Relaxed structures: Li4PdCdIn2

In Li4PdCdIn2, one Cd atom in 4 was replaced by Mg, Zn or Au. All runs used one cell of 32 atoms, in which the atoms and the lattice relaxed.

Mg substituting for Cd in Li4PdCdIn2 (R3m), 1 in 4, relaxed in PBE (VASP):
{"group": "R3m", "cell": {"a": 9.307, "c": 22.944}, "sites": [["Cd", "9b", 0.0014, 0.5007, 0.8758], ["In", "3a", 0, 0, 0.0053], ["In", "3a", 0, 0, 0.4939], ["In", "9b", 0.0002, 0.5001, 0.0054], ["In", "9b", 0.0016, 0.5008, 0.4933], ["Li", "3a", 0, 0, 0.1257], ["Li", "3a", 0, 0, 0.2542], ["Li", "3a", 0, 0, 0.6261], ["Li", "3a", 0, 0, 0.7448], ["Li", "9b", 0.0006, 0.5003, 0.7464], ["Li", "9b", 0.0011, 0.5006, 0.1251], ["Li", "9b", 0.0068, 0.5034, 0.2547], ["Li", "9b", 0.167, 0.334, 0.9594], ["Mg", "3a", 0, 0, 0.8759], ["Pd", "3a", 0, 0, 0.3738], ["Pd", "9b", 0.1668, 0.3336, 0.7066]]}

Zn substituting for Cd in Li4PdCdIn2 (R3m), 1 in 4, relaxed in PBE (VASP):
{"group": "R3m", "cell": {"a": 9.253, "c": 22.793}, "sites": [["Cd", "9b", 0.1672, 0.3343, 0.4575], ["In", "3a", 0, 0, 0.5064], ["In", "3a", 0, 0, 0.9983], ["In", "9b", 0.0014, 0.5007, 0.9946], ["In", "9b", 0.1718, 0.3436, 0.8379], ["Li", "3a", 0, 0, 0.2517], ["Li", "3a", 0, 0, 0.3748], ["Li", "3a", 0, 0, 0.7462], ["Li", "3a", 0, 0, 0.8754], ["Li", "9b", 0.0022, 0.5011, 0.3738], ["Li", "9b", 0.0091, 0.5045, 0.7473], ["Li", "9b", 0.167, 0.334, 0.5868], ["Li", "9b", 0.1675, 0.335, 0.2083], ["Pd", "3a", 0, 0, 0.6267], ["Pd", "9b", 0.0016, 0.5008, 0.6259], ["Zn", "3a", 0, 0, 0.1245]]}

Au substituting for Cd in Li4PdCdIn2 (R3m), 1 in 4, relaxed in PBE (VASP):
{"group": "R3m", "cell": {"a": 9.254, "c": 22.84}, "sites": [["Au", "3a", 0, 0, 0.8762], ["Cd", "9b", 0.1668, 0.3336, 0.2095], ["In", "3a", 0, 0, 0.0027], ["In", "3a", 0, 0, 0.4934], ["In", "9b", 0.0068, 0.5034, 0.4946], ["In", "9b", 0.1667, 0.3335, 0.3389], ["Li", "3a", 0, 0, 0.1244], ["Li", "3a", 0, 0, 0.2541], ["Li", "3a", 0, 0, 0.6256], ["Li", "3a", 0, 0, 0.7499], ["Li", "9b", 0.0005, 0.5002, 0.1255], ["Li", "9b", 0.0008, 0.5004, 0.6254], ["Li", "9b", 0.167, 0.3341, 0.0798], ["Li", "9b", 0.1722, 0.3445, 0.5857], ["Pd", "3a", 0, 0, 0.3735], ["Pd", "9b", 0.167, 0.334, 0.7072]]}
